Relaxed structures: Pd6Sn2P

In Pd6Sn2P, one Sn atom in 12 was replaced by Al or As. All runs used one cell of 54 atoms, in which the atoms and the lattice relaxed.

Pd6Sn2P (P31m), relaxed in HSE06:
{"group": "P31m", "cell": {"a": 6.959, "c": 3.419}, "sites": [["P", "1a", 0, 0, 0.4994], ["Pd", "3c", 0, 0.3872, 0.5001], ["Pd", "3c", 0, 0.7571, 0.9999], ["Sn", "2b", "1/3", "2/3", 0.0003]]}

Al substituting for Sn in Pd6Sn2P (P31m), 1 in 12, relaxed in r2SCAN:
{"group": "R3", "cell": {"a": 12.011, "c": 20.678}, "sites": [["Al", "3a", 0, 0, 0.5002], ["P", "9b", 0.0002, 0.6622, 0.2494], ["P", "9b", 0.0021, 0.6727, 0.417], ["Pd", "9b", 0.0794, 0.5857, 0.8336], ["Pd", "9b", 0.0803, 0.5846, 0.6677], ["Pd", "9b", 0.0807, 0.5853, 0.9977], ["Pd", "9b", 0.0808, 0.8368, 0.5003], ["Pd", "9b", 0.0811, 0.5849, 0.3347], ["Pd", "9b", 0.0813, 0.5849, 0.4993], ["Pd", "9b", 0.1954, 0.0725, 0.5812], ["Pd", "9b", 0.1961, 0.0735, 0.4189], ["Pd", "9b", 0.2037, 0.0746, 0.0837], ["Pd", "9b", 0.2037, 0.4612, 0.9161], ["Pd", "9b", 0.204, 0.4587, 0.4172], ["Pd", "9b", 0.2052, 0.4598, 0.5831], ["Sn", "3a", 0, 0, 0.1668], ["Sn", "3a", 0, 0, 0.3327], ["Sn", "3a", 0, 0, 0.6676], ["Sn", "3a", 0, 0, 0.8332], ["Sn", "3a", 0, 0, 0.9998], ["Sn", "9b", 0.0006, 0.3345, 0], ["Sn", "9b", 0.0022, 0.334, 0.1668]]}

Al substituting for Sn in Pd6Sn2P (P31m), 1 in 12, relaxed in PBEsol:
{"group": "R3", "cell": {"a": 11.957, "c": 20.406}, "sites": [["Al", "3a", 0, 0, 0.8335], ["P", "9b", 0.0007, 0.6626, 0.5827], ["P", "9b", 0.0019, 0.6724, 0.7504], ["Pd", "9b", 0.0798, 0.5854, 0.167], ["Pd", "9b", 0.0805, 0.5846, 0.0008], ["Pd", "9b", 0.081, 0.5851, 0.3311], ["Pd", "9b", 0.0812, 0.8373, 0.8335], ["Pd", "9b", 0.0814, 0.5848, 0.8327], ["Pd", "9b", 0.0814, 0.5848, 0.6681], ["Pd", "9b", 0.1974, 0.0745, 0.9149], ["Pd", "9b", 0.1983, 0.0754, 0.7519], ["Pd", "9b", 0.2044, 0.0765, 0.417], ["Pd", "9b", 0.2048, 0.4582, 0.7506], ["Pd", "9b", 0.2048, 0.4607, 0.2495], ["Pd", "9b", 0.2058, 0.459, 0.9164], ["Sn", "3a", 0, 0, 0.0008], ["Sn", "3a", 0, 0, 0.1666], ["Sn", "3a", 0, 0, 0.333], ["Sn", "3a", 0, 0, 0.5002], ["Sn", "3a", 0, 0, 0.6664], ["Sn", "9b", 0.0006, 0.3328, 0.6667], ["Sn", "9b", 0.0018, 0.3337, 0.5001]]}

Al substituting for Sn in Pd6Sn2P (P31m), 1 in 12, relaxed in HSE06:
{"group": "R3", "cell": {"a": 11.99, "c": 20.561}, "sites": [["Al", "3a", 0, 0, 0.5002], ["P", "9b", 0.0005, 0.6623, 0.2494], ["P", "9b", 0.0018, 0.6726, 0.417], ["Pd", "9b", 0.0789, 0.5859, 0.8336], ["Pd", "9b", 0.08, 0.5851, 0.6674], ["Pd", "9b", 0.0803, 0.8352, 0.5002], ["Pd", "9b", 0.0804, 0.5857, 0.9979], ["Pd", "9b", 0.0807, 0.5854, 0.3347], ["Pd", "9b", 0.0809, 0.5855, 0.4994], ["Pd", "9b", 0.1953, 0.0715, 0.5816], ["Pd", "9b", 0.1961, 0.0724, 0.4185], ["Pd", "9b", 0.2029, 0.0735, 0.0837], ["Pd", "9b", 0.2031, 0.4592, 0.4172], ["Pd", "9b", 0.2032, 0.4618, 0.916], ["Pd", "9b", 0.2042, 0.4604, 0.5831], ["Sn", "3a", 0, 0, 0.1669], ["Sn", "3a", 0, 0, 0.3326], ["Sn", "3a", 0, 0, 0.6678], ["Sn", "3a", 0, 0, 0.8331], ["Sn", "3a", 0, 0, 0.9998], ["Sn", "9b", 0.0006, 0.3345, 0], ["Sn", "9b", 0.0023, 0.334, 0.1667]]}

As substituting for Sn in Pd6Sn2P (P31m), 1 in 12, relaxed in r2SCAN:
{"group": "R3", "cell": {"a": 12.061, "c": 20.567}, "sites": [["As", "3a", 0, 0, 0.834], ["P", "9b", 0.0013, 0.6728, 0.7503], ["P", "9b", 0.0051, 0.6711, 0.9162], ["Pd", "9b", 0.079, 0.8377, 0.8337], ["Pd", "9b", 0.0793, 0.5855, 0.1674], ["Pd", "9b", 0.0809, 0.5846, 0.0008], ["Pd", "9b", 0.0813, 0.5851, 0.8321], ["Pd", "9b", 0.0813, 0.5849, 0.3303], ["Pd", "9b", 0.0815, 0.8298, 0.0021], ["Pd", "9b", 0.1979, 0.0719, 0.9173], ["Pd", "9b", 0.1997, 0.0742, 0.7494], ["Pd", "9b", 0.2026, 0.4597, 0.249], ["Pd", "9b", 0.203, 0.4566, 0.7511], ["Pd", "9b", 0.2031, 0.0744, 0.4171], ["Pd", "9b", 0.2056, 0.4588, 0.9161], ["Sn", "3a", 0, 0, 0.0039], ["Sn", "3a", 0, 0, 0.1666], ["Sn", "3a", 0, 0, 0.3328], ["Sn", "3a", 0, 0, 0.5005], ["Sn", "3a", 0, 0, 0.6636], ["Sn", "9b", 0, 0.3336, 0.3334], ["Sn", "9b", 0.0022, 0.334, 0.5]]}

As substituting for Sn in Pd6Sn2P (P31m), 1 in 12, relaxed in PBEsol:
{"group": "R3", "cell": {"a": 12.012, "c": 20.259}, "sites": [["As", "3a", 0, 0, 0.5007], ["P", "9b", 0.002, 0.6726, 0.4171], ["P", "9b", 0.0048, 0.6707, 0.5828], ["Pd", "9b", 0.0797, 0.8386, 0.5005], ["Pd", "9b", 0.0797, 0.5856, 0.8338], ["Pd", "9b", 0.0809, 0.5844, 0.6676], ["Pd", "9b", 0.0816, 0.5842, 0.4989], ["Pd", "9b", 0.0816, 0.5847, 0.9972], ["Pd", "9b", 0.0818, 0.8306, 0.6684], ["Pd", "9b", 0.1992, 0.0742, 0.5836], ["Pd", "9b", 0.2002, 0.0758, 0.4165], ["Pd", "9b", 0.2037, 0.4594, 0.9158], ["Pd", "9b", 0.2041, 0.0761, 0.0835], ["Pd", "9b", 0.2041, 0.4561, 0.4178], ["Pd", "9b", 0.2062, 0.4581, 0.5827], ["Sn", "3a", 0, 0, 0.1669], ["Sn", "3a", 0, 0, 0.3308], ["Sn", "3a", 0, 0, 0.67], ["Sn", "3a", 0, 0, 0.8333], ["Sn", "3a", 0, 0, 0.9993], ["Sn", "9b", 0.0002, 0.3331, 0.3334], ["Sn", "9b", 0.0024, 0.3338, 0.1666]]}

As substituting for Sn in Pd6Sn2P (P31m), 1 in 12, relaxed in HSE06:
{"group": "R3", "cell": {"a": 12.05, "c": 20.394}, "sites": [["As", "3a", 0, 0, 0.5005], ["P", "9b", 0.0015, 0.672, 0.4169], ["P", "9b", 0.0047, 0.6706, 0.5829], ["Pd", "9b", 0.0787, 0.8356, 0.5003], ["Pd", "9b", 0.079, 0.5856, 0.8337], ["Pd", "9b", 0.0801, 0.5845, 0.6677], ["Pd", "9b", 0.0807, 0.8285, 0.8325], ["Pd", "9b", 0.0807, 0.5854, 0.9973], ["Pd", "9b", 0.0809, 0.829, 0.6683], ["Pd", "9b", 0.1963, 0.07, 0.5832], ["Pd", "9b", 0.1975, 0.0716, 0.4167], ["Pd", "9b", 0.2022, 0.4605, 0.9157], ["Pd", "9b", 0.2027, 0.458, 0.4177], ["Pd", "9b", 0.2032, 0.0737, 0.0837], ["Pd", "9b", 0.2046, 0.4598, 0.5832], ["Sn", "3a", 0, 0, 0.1669], ["Sn", "3a", 0, 0, 0.3303], ["Sn", "3a", 0, 0, 0.6701], ["Sn", "3a", 0, 0, 0.8335], ["Sn", "3a", 0, 0, 0.9999], ["Sn", "9b", 0.0001, 0.3341, 0], ["Sn", "9b", 0.0018, 0.3339, 0.1666]]}
